Magnetic moments of CoSiO3 (R-3)

The starting structure is that of MgGeO3 (R-3), with Mg replaced by Co, and Ge replaced by Si.

Method
VASP relaxed the atoms and the lattice in PBE+U, with PBE PAW potentials (O, Si, Co), a 520 eV cutoff, Gaussian smearing of 0.05 eV, U = 3.32 eV on Co d and 6×6×6 k-points along the computed cell's own vectors. r2SCAN was run once at that geometry, with no U, from the same starting spins. The spins are collinear and spin–orbit coupling is left out, so no moment has an orbital part. An atom's moment is the part within a sphere round it, so the atoms' moments needn't add up to the cell's. In a test, such moments on V to Ni lay typically 0.2 to 0.4 μB from measured ordered moments. In a test, a search of spin orders like the one below ended with antiparallel spins for three in four known antiferromagnets, and with parallel ones for seven in eight ferromagnets.

Computing times, on virtual CPUs of a shared Intel Xeon server
Method | k-points | Work | Runs | Total CPU time
PBE+U (VASP) | 6×6×6 | 1 cell of 20 atoms, relaxed | 7 | 86 min
r2SCAN (VASP) | 6×6×6 | 1 cell of 20 atoms, fixed geometry | 1 | 40 min
A total includes any relaxation, mostly from another method's geometry, and further runs for band edges, spin states, other properties or references, whose cells and meshes can differ.

The PBE+U formation energy is against the pure elements, each relaxed by the same method but with no U on Co. It includes the fitted corrections of Wang et al. (2021) that the Materials Project uses: −0.687 eV for each O and −1.638 eV for each Co. In a test on known compounds, such values lay typically 0.05 eV per atom from measured enthalpies, and over 0.18 in one case of ten. It doesn't show whether the crystal is stable against other compounds.

Structure
The crystal is trigonal (R-3). Its 20-atom cell in extended XYZ format, in Å:
20
Lattice="4.7836 0 0 2.3918 4.1428 0 2.3918 -1.3809 9.2935" pbc="T T T"
O 3.851 1.53 7.969
O 6.576 0.043 7.969
O 6.317 2.569 7.969
O 8.109 2.612 5.971
O 5.643 1.573 5.971
O 2.992 -0.043 5.971
O 1.459 0.15 3.323
O 6.576 2.805 3.323
O 3.925 1.189 3.323
O 5.717 1.231 1.324
O 3.251 0.192 1.324
O 2.992 2.719 1.324
Si 2.392 1.381 2.429
Si 4.784 0 2.217
Si 4.784 2.762 7.076
Si 7.175 1.381 6.864
Co 4.784 0 8.9
Co 4.784 0 5.041
Co 4.784 2.762 4.253
Co 4.784 2.762 0.394

Spin moments in μB, in the same order of atoms:
PBE+U: 0.06 0.06 0.06 −0.06 −0.06 −0.06 −0.06 −0.06 −0.06 0.06 0.06 0.06 0.00 0.00 0.00 0.00 2.72 −2.72 −2.72 2.72
r2SCAN: 0.07 0.07 0.07 −0.07 −0.07 −0.07 −0.07 −0.07 −0.07 0.07 0.07 0.07 0.00 0.00 0.00 0.00 2.68 −2.68 −2.68 2.68

Results
Net spin moment of the 20-atom cell: PBE+U gives 0.00 μB, r2SCAN gives 0.00 μB
Formation energy: PBE+U gives −2.379 eV/atom
Volume: PBE+U gives 9.21 Å³ per atom

In PBE+U the state given has antiparallel spins that cancel, and a gap at the computed k-points. Its spins started with sizes of 4 μB on Co. The cell was doubled to hold this order. The crystal was first relaxed from a start with parallel spins, and two other patterns of signs were then tried at that geometry. The lower lay 7 meV per atom of Co below the first state, so it was relaxed in its turn and is the one given. The first had parallel spins, with a net moment of 12.00 μB for this cell. So small a difference leaves the true order open. The relaxation kept the symmetry of the atoms and their starting spins. Any distortions of under 0.02 Å were then averaged out.